Relaxed structures: GeSb2S2Te2

In GeSb2S2Te2, every Sb atom was replaced by As or Bi. Each began in the structure of GeSb2S2Te2, and the atoms and the lattice relaxed within its symmetry.

GeSb2S2Te2 (R-3m), unstable to distortion according to a learned potential, relaxed in vdW-DF2 (SIESTA):
{"group": "R-3m", "cell": {"a": 4.283, "c": 40.28}, "sites": [["Ge", "3a", 0, 0, 0], ["S", "6c", 0, 0, 0.2966], ["Sb", "6c", 0, 0, 0.1309], ["Te", "6c", 0, 0, 0.4191]]}

GeAs2S2Te2 (R-3m), relaxed in vdW-DF2 (SIESTA):
{"group": "R-3m", "cell": {"a": 4.152, "c": 38.237}, "sites": [["As", "6c", 0, 0, 0.1356], ["Ge", "3a", 0, 0, 0], ["S", "6c", 0, 0, 0.2931], ["Te", "6c", 0, 0, 0.4264]]}

GeBi2S2Te2 (R-3m), relaxed in vdW-DF2 (SIESTA):
{"group": "R-3m", "cell": {"a": 4.333, "c": 40.927}, "sites": [["Bi", "6c", 0, 0, 0.1298], ["Ge", "3a", 0, 0, 0], ["S", "6c", 0, 0, 0.2979], ["Te", "6c", 0, 0, 0.4169]]}

GeAs2S2Te2 (R-3m), held on the lattice of GeSb2S2Te2, relaxed in rev-vdW-DF2 (VASP):
{"group": "R-3m", "cell": {"a": 4.067, "c": 37.851}, "sites": [["As", "6c", 0, 0, 0.1336], ["Ge", "3a", 0, 0, 0], ["S", "6c", 0, 0, 0.2937], ["Te", "6c", 0, 0, 0.425]]}

GeAs2S2Te2 (R-3m), held on the lattice of GeSb2S2Te2, relaxed in vdW-DF2 (SIESTA):
{"group": "R-3m", "cell": {"a": 4.284, "c": 40.28}, "sites": [["As", "6c", 0, 0, 0.129], ["Ge", "3a", 0, 0, 0], ["S", "6c", 0, 0, 0.2946], ["Te", "6c", 0, 0, 0.4226]]}
